Relaxed structures: MoReSe4

In MoReSe4, every Mo atom was replaced by Ti, V or W. Each began in the structure of MoReSe4, and the atoms and the lattice relaxed within its symmetry.

MoReSe4 (P-6m2), unstable to distortion according to a learned potential, relaxed in PBE+D3(BJ) (GPAW):
{"group": "P-6m2", "cell": {"a": 3.256, "c": 12.641}, "sites": [["Mo", "1b", 0, 0, 0.5], ["Re", "1e", "2/3", "1/3", 0], ["Se", "2g", 0, 0, 0.1335], ["Se", "2i", "2/3", "1/3", 0.3667]]}

VReSe4 (P-6m2), held on the lattice of MoReSe4, spin-polarized, relaxed in PBE+D3(BJ) (GPAW):
{"group": "P-6m2", "cell": {"a": 3.256, "c": 12.641}, "sites": [["Re", "1e", "2/3", "1/3", 0], ["Se", "2g", 0, 0, 0.1335], ["Se", "2i", "2/3", "1/3", 0.373], ["V", "1b", 0, 0, 0.5]]}
